Relaxed structures: Ti2NbVN4

The amount of H in Ti2NbVN4 was varied, by putting it in place of one N atom (next to 2 Nb and 4 Ti) in cells of 32, 16 and 8 atoms. In each cell the atoms and the lattice relaxed.

Ti2NbVN4 (Pmmm), relaxed in PBEsol (Quantum ESPRESSO):
{"group": "Pmmm", "cell": {"a": 2.979, "b": 4.234, "c": 5.969}, "sites": [["N", "1b", 0.5, 0, 0], ["N", "1d", 0.5, 0, 0.5], ["N", "2r", 0, 0.5, 0.2372], ["Nb", "1h", 0.5, 0.5, 0.5], ["Ti", "2q", 0, 0, 0.2421], ["V", "1f", 0.5, 0.5, 0]]}

Ti2NbVN4 (Pmmm), relaxed in PBE (VASP):
{"group": "Pmmm", "cell": {"a": 3.016, "b": 4.293, "c": 6.052}, "sites": [["N", "1b", 0.5, 0, 0], ["N", "1d", 0.5, 0, 0.5], ["N", "2r", 0, 0.5, 0.2359], ["Nb", "1h", 0.5, 0.5, 0.5], ["Ti", "2q", 0, 0, 0.2413], ["V", "1f", 0.5, 0.5, 0]]}

H substituting for N (next to 2 Nb and 4 Ti) in Ti2NbVN4 (Pmmm), 6.25% H, relaxed in r2SCAN (VASP):
{"group": "Fmmm", "cell": {"a": 8.485, "b": 12.018, "c": 12.027}, "sites": [["H", "4b", 0, 0, 0.5], ["N", "4a", 0, 0, 0], ["N", "8c", 0, 0.25, 0.25], ["N", "8h", 0, 0.2484, 0], ["N", "8i", 0, 0, 0.2504], ["N", "32p", 0.2495, 0.1253, 0.1308], ["Nb", "8e", 0.25, 0.25, 0], ["Nb", "8g", 0.2406, 0, 0.5], ["Ti", "16m", 0, 0.1239, 0.1284], ["Ti", "16m", 0, 0.1249, 0.3722], ["V", "8d", 0.25, 0, 0.25], ["V", "8f", 0.25, 0.25, 0.25]]}

H substituting for N (next to 2 Nb and 4 Ti) in Ti2NbVN4 (Pmmm), 6.25% H, relaxed in PBEsol (Quantum ESPRESSO):
{"group": "Fmmm", "cell": {"a": 8.422, "b": 11.919, "c": 11.939}, "sites": [["H", "4b", 0, 0, 0.5], ["N", "4a", 0, 0, 0], ["N", "8c", 0, 0.25, 0.25], ["N", "8h", 0, 0.249, 0], ["N", "8i", 0, 0, 0.2506], ["N", "32p", 0.2499, 0.1251, 0.3688], ["Nb", "8e", 0.25, 0.25, 0], ["Nb", "8g", 0.245, 0, 0.5], ["Ti", "16m", 0, 0.1239, 0.1277], ["Ti", "16m", 0, 0.1268, 0.3705], ["V", "8d", 0.25, 0, 0.25], ["V", "8f", 0.25, 0.25, 0.25]]}

H substituting for N (next to 2 Nb and 4 Ti) in Ti2NbVN4 (Pmmm), 12.5% H, relaxed in r2SCAN (VASP):
{"group": "Fmmm", "cell": {"a": 6.017, "b": 8.421, "c": 12.028}, "sites": [["H", "4b", 0, 0, 0.5], ["N", "4a", 0, 0, 0], ["N", "8i", 0, 0, 0.2503], ["N", "16j", 0.25, 0.25, 0.1307], ["Nb", "8h", 0, 0.2399, 0.5], ["Ti", "16n", 0.2457, 0, 0.1274], ["V", "8c", 0, 0.25, 0.25]]}

H substituting for N (next to 2 Nb and 4 Ti) in Ti2NbVN4 (Pmmm), 12.5% H, relaxed in PBEsol (Quantum ESPRESSO):
{"group": "Fmmm", "cell": {"a": 5.963, "b": 8.369, "c": 11.94}, "sites": [["H", "4b", 0, 0, 0.5], ["N", "4a", 0, 0, 0], ["N", "8i", 0, 0, 0.2507], ["N", "16j", 0.25, 0.25, 0.131], ["Nb", "8h", 0, 0.2452, 0.5], ["Ti", "16n", 0.244, 0, 0.1286], ["V", "8c", 0, 0.25, 0.25]]}

H substituting for N (next to 2 Nb and 4 Ti) in Ti2NbVN4 (Pmmm), 25% H, relaxed in r2SCAN (VASP):
8
Lattice="2.973 0 0 0 4.2077 0 0 0 6.0465" pbc="T T T"
N 1.487 0 0
V 1.487 2.104 0
N 0 2.104 1.443
Ti 0 0 1.457
H 1.487 0 3.023
Nb 1.487 2.104 3.023
Ti 0 0 4.59
N 0 2.104 4.603

H substituting for N (next to 2 Nb and 4 Ti) in Ti2NbVN4 (Pmmm), 25% H, relaxed in PBEsol (Quantum ESPRESSO):
8
Lattice="2.9498 0 0 0 4.1767 0 0 0 5.9986" pbc="T T T"
N 1.475 0 0
V 1.475 2.088 0
Ti 0 0 1.434
N 0 2.088 1.433
H 1.475 0 2.999
Nb 1.475 2.088 2.999
Ti 0 0 4.564
N 0 2.088 4.565

H substituting for N (next to 2 Nb and 4 Ti) in Ti2NbVN4 (Pmmm), 25% H, relaxed in PBE (VASP):
8
Lattice="2.9908 0 0 0 4.2224 0 0 0 6.0836" pbc="T T T"
N 1.495 0 0
V 1.495 2.111 0
N 0 2.111 1.448
Ti 0 0 1.452
H 1.495 0 3.042
Nb 1.495 2.111 3.042
Ti 0 0 4.632
N 0 2.111 4.636
